Relaxed structures: NaTlFe2S4

In NaTlFe2S4, every S atom was replaced by O, Se or Te. Each began in the structure of NaTlFe2S4, and the atoms and the lattice relaxed within its symmetry.

NaTlFe2S4 (C2), spin-polarized, relaxed in r2SCAN (doubtful: it relaxed to a cell whose proportions differ from the given one's by over 8%):
{"group": "C2", "cell": {"a": 7.518, "b": 10.513, "c": 5.436, "beta": 118.02}, "sites": [["Fe", "2a", 0, 0.0063, 0], ["Fe", "2b", 0, 0.9939, 0.5], ["Na", "2b", 0, 0.3521, 0.5], ["S", "4c", 0.1869, 0.1192, 0.3792], ["S", "4c", 0.1959, 0.8852, 0.8883], ["Tl", "2a", 0, 0.6389, 0]]}

NaTlFe2O4 (C2), spin-polarized, unstable to distortion according to a learned potential, relaxed in r2SCAN (doubtful: it relaxed to a cell whose proportions differ from the given one's by over 8%):
{"group": "C2", "cell": {"a": 7.979, "b": 8.496, "c": 5.073, "beta": 123.72}, "sites": [["Fe", "2a", 0, 0.9801, 0], ["Fe", "2b", 0, 0.017, 0.5], ["Na", "2b", 0, 0.6618, 0.5], ["O", "4c", 0.1318, 0.876, 0.8467], ["O", "4c", 0.1526, 0.1135, 0.3626], ["Tl", "2a", 0, 0.362, 0]]}

NaTlFe2Se4 (C2), spin-polarized, relaxed in r2SCAN (doubtful: it relaxed to a cell whose proportions differ from the given one's by over 8%):
{"group": "C2", "cell": {"a": 7.76, "b": 10.895, "c": 5.687, "beta": 118.41}, "sites": [["Fe", "2a", 0, 0.9932, 0], ["Fe", "2b", 0, 0.0043, 0.5], ["Na", "2a", 0, 0.3624, 0], ["Se", "4c", 0.1937, 0.1216, 0.8825], ["Se", "4c", 0.2027, 0.8804, 0.3915], ["Tl", "2b", 0, 0.6362, 0.5]]}

NaTlFe2Te4 (C2), spin-polarized, relaxed in r2SCAN (doubtful: it relaxed to a cell whose proportions differ from the given one's by over 8%):
{"group": "C2", "cell": {"a": 8.284, "b": 11.623, "c": 6.098, "beta": 119.48}, "sites": [["Fe", "2a", 0, 0.9978, 0], ["Fe", "2b", 0, 0.988, 0.5], ["Na", "2b", 0, 0.3929, 0.5], ["Te", "4c", 0.1967, 0.1208, 0.387], ["Te", "4c", 0.2091, 0.8714, 0.8982], ["Tl", "2a", 0, 0.6369, 0]]}

NaTlFe2Se4 (C2), held on the lattice of NaTlFe2S4, spin-polarized, relaxed in PBEsol:
{"group": "C2", "cell": {"a": 6.914, "b": 10.491, "c": 5.099, "beta": 114.68}, "sites": [["Fe", "2a", 0, 0.9917, 0], ["Fe", "2b", 0, 0.9996, 0.5], ["Na", "2a", 0, 0.3763, 0], ["Se", "4c", 0.2039, 0.1257, 0.8712], ["Se", "4c", 0.2186, 0.8734, 0.3805], ["Tl", "2b", 0, 0.6342, 0.5]]}

NaTlFe2Se4 (C2), held on the lattice of NaTlFe2S4, spin-polarized, relaxed in r2SCAN (doubtful: it relaxed to a cell whose proportions differ from the given one's by over 8%):
{"group": "C2", "cell": {"a": 7.519, "b": 10.509, "c": 5.436, "beta": 118.03}, "sites": [["Fe", "2a", 0, 0.9914, 0], ["Fe", "2b", 0, 0.0023, 0.5], ["Na", "2a", 0, 0.372, 0], ["Se", "4c", 0.1976, 0.1262, 0.8838], ["Se", "4c", 0.2111, 0.8744, 0.3966], ["Tl", "2b", 0, 0.6331, 0.5]]}
